Relaxed structures: B2PSb

One point defect at a time was put into B2PSb: Sb vacancy (site 1 of 2); F interstitial. The perfect cell has 32 atoms. Its lattice was held, and the atoms relaxed.

B2PSb (R3m), relaxed in r2SCAN+D3(BJ):
{"group": "R3m", "cell": {"a": 3.458, "c": 33.934}, "sites": [["B", "3a", 0, 0, 0.0079], ["B", "3a", 0, 0, 0.2493], ["B", "3a", 0, 0, 0.4916], ["B", "3a", 0, 0, 0.7499], ["P", "3a", 0, 0, 0.4349], ["P", "3a", 0, 0, 0.6923], ["Sb", "3a", 0, 0, 0.1834], ["Sb", "3a", 0, 0, 0.9406]]}

A neutral Sb vacancy (site 1 of 2) in B2PSb (R3m), 32-atom cell, spin-polarized, relaxed in r2SCAN:
{"group": "R3m", "cell": {"a": 6.948, "c": 34.071}, "sites": [["B", "3a", 0, 0, 0.0129], ["B", "3a", 0, 0, 0.2492], ["B", "3a", 0, 0, 0.4894], ["B", "3a", 0, 0, 0.7502], ["B", "9b", 0.0003, 0.5002, 0.7497], ["B", "9b", 0.0401, 0.52, 0.2468], ["B", "9b", 0.1667, 0.3335, 0.3421], ["B", "9b", 0.167, 0.334, 0.8251], ["P", "3a", 0, 0, 0.4335], ["P", "3a", 0, 0, 0.6926], ["P", "9b", 0.0044, 0.5022, 0.6922], ["P", "9b", 0.1669, 0.3339, 0.7683], ["Sb", "3a", 0, 0, 0.1836], ["Sb", "9b", 0.0025, 0.5013, 0.1828], ["Sb", "9b", 0.0062, 0.5031, 0.9422]]}

A neutral Sb vacancy (site 1 of 2) in B2PSb (R3m), 32-atom cell, spin-polarized, relaxed in PBEsol:
{"group": "R3m", "cell": {"a": 6.912, "c": 33.933}, "sites": [["B", "3a", 0, 0, 0.2501], ["B", "3a", 0, 0, 0.5092], ["B", "3a", 0, 0, 0.751], ["B", "3a", 0, 0, 0.9861], ["B", "9b", 0.0008, 0.5004, 0.992], ["B", "9b", 0.1667, 0.3334, 0.842], ["B", "9b", 0.1674, 0.3348, 0.5836], ["B", "9b", 0.1681, 0.3363, 0.0846], ["P", "3a", 0, 0, 0.3079], ["P", "3a", 0, 0, 0.566], ["P", "9b", 0.0001, 0.5, 0.5654], ["P", "9b", 0.1677, 0.3354, 0.6418], ["Sb", "3a", 0, 0, 0.8166], ["Sb", "9b", 0.0007, 0.5004, 0.8163], ["Sb", "9b", 0.1683, 0.3365, 0.3921]]}

A neutral Sb vacancy (site 1 of 2) in B2PSb (R3m), 32-atom cell, spin-polarized, relaxed in r2SCAN+D3(BJ):
{"group": "R3m", "cell": {"a": 6.917, "c": 33.934}, "sites": [["B", "3a", 0, 0, 0.2498], ["B", "3a", 0, 0, 0.5103], ["B", "3a", 0, 0, 0.7509], ["B", "3a", 0, 0, 0.9874], ["B", "9b", 0.0002, 0.5001, 0.9913], ["B", "9b", 0.0006, 0.5003, 0.5084], ["B", "9b", 0.1669, 0.3339, 0.5836], ["B", "9b", 0.182, 0.364, 0.0861], ["P", "3a", 0, 0, 0.3075], ["P", "3a", 0, 0, 0.5664], ["P", "9b", 0.0005, 0.5003, 0.5651], ["P", "9b", 0.1687, 0.3374, 0.6413], ["Sb", "3a", 0, 0, 0.8164], ["Sb", "9b", 0.1675, 0.335, 0.1503], ["Sb", "9b", 0.1695, 0.339, 0.3912]]}

A neutral F interstitial in B2PSb (R3m), 32-atom cell, spin-polarized, relaxed in r2SCAN:
33
Lattice="-3.4739 6.017 0 -3.4739 -6.017 0 0 4.0113 11.3571" pbc="T T T"
B -3.471 -0.021 0.355
B -1.737 2.999 0.383
B -3.477 5.996 0.355
B -5.211 3.05 0.594
P -5.211 0.99 0.936
P -3.513 -1.996 1.035
P -1.737 0.986 0.952
P -3.435 4.021 1.035
B -3.501 -1.989 2.948
B -5.211 1.008 2.883
B -1.737 0.996 2.913
B -3.447 4.028 2.948
P -3.469 -4.01 3.519
P -5.211 -0.981 3.486
P -1.737 -1.01 3.538
P -3.479 2.007 3.519
B -5.211 -0.994 5.345
B -3.462 -4.018 5.439
B -3.486 1.999 5.439
B -1.737 -1.025 5.458
Sb -3.516 -0.033 6.23
Sb -1.737 3.056 6.183
Sb -3.432 5.984 6.23
Sb -5.211 2.993 6.313
B -1.737 3.072 8.407
B -3.579 -0.091 8.489
Sb -1.737 0.945 8.493
B -3.369 5.926 8.489
B -5.211 2.982 8.557
Sb -3.485 -2.059 9.4
Sb -5.211 0.991 9.43
Sb -3.463 3.958 9.4
F -1.737 1.354 10.573

A neutral F interstitial in B2PSb (R3m), 32-atom cell, spin-polarized, relaxed in PBEsol:
33
Lattice="-3.4558 5.9857 0 -3.4558 -5.9857 0 0 3.9904 11.311" pbc="T T T"
B -3.457 -0.026 0.361
B -1.728 2.983 0.395
B -3.455 5.96 0.361
B -5.184 3.039 0.605
P -5.184 0.987 0.914
P -1.728 0.976 0.946
P -3.502 -1.988 1.036
P -3.41 3.997 1.036
B -3.478 -1.979 2.946
B -5.184 1.016 2.862
B -1.728 0.99 2.904
B -3.434 4.006 2.946
P -3.449 -3.989 3.491
P -5.184 -0.968 3.453
P -1.728 -1.007 3.517
P -3.463 1.997 3.491
B -5.184 -0.985 5.311
B -3.442 -4 5.408
B -1.728 -1.021 5.433
B -3.47 1.986 5.408
Sb -1.728 3.038 6.144
Sb -3.498 -0.033 6.204
Sb -3.414 5.953 6.204
Sb -5.184 2.974 6.291
B -1.728 3.047 8.355
B -3.568 -0.102 8.454
Sb -1.728 0.925 8.49
B -5.184 2.961 8.519
B -3.344 5.884 8.454
Sb -3.47 -2.061 9.371
Sb -5.184 0.984 9.408
Sb -3.442 3.925 9.371
F -1.728 1.434 10.538

A neutral F interstitial in B2PSb (R3m), 32-atom cell, spin-polarized, relaxed in r2SCAN+D3(BJ):
33
Lattice="-3.4584 5.9901 0 -3.4584 -5.9901 0 0 3.9934 11.3115" pbc="T T T"
B -3.456 -0.023 0.353
B -1.729 2.984 0.384
B -3.461 5.967 0.353
B -5.188 3.038 0.591
P -5.188 0.987 0.925
P -1.729 0.98 0.947
P -3.498 -1.989 1.032
P -3.418 4.001 1.032
B -3.484 -1.981 2.939
B -5.188 1.007 2.868
B -1.729 0.991 2.902
B -3.432 4.009 2.939
P -3.453 -3.992 3.502
P -5.188 -0.974 3.468
P -1.729 -1.006 3.524
P -3.464 1.998 3.502
B -5.188 -0.987 5.321
B -3.446 -4.001 5.416
B -1.729 -1.021 5.436
B -3.471 1.989 5.416
Sb -3.5 -0.033 6.207
Sb -1.729 3.042 6.155
Sb -3.416 5.957 6.207
Sb -5.188 2.978 6.29
B -1.729 3.057 8.367
B -3.565 -0.093 8.457
Sb -1.729 0.938 8.464
B -5.188 2.967 8.522
B -3.352 5.897 8.457
Sb -3.471 -2.053 9.365
Sb -5.188 0.986 9.398
Sb -3.446 3.937 9.365
F -1.729 1.375 10.528
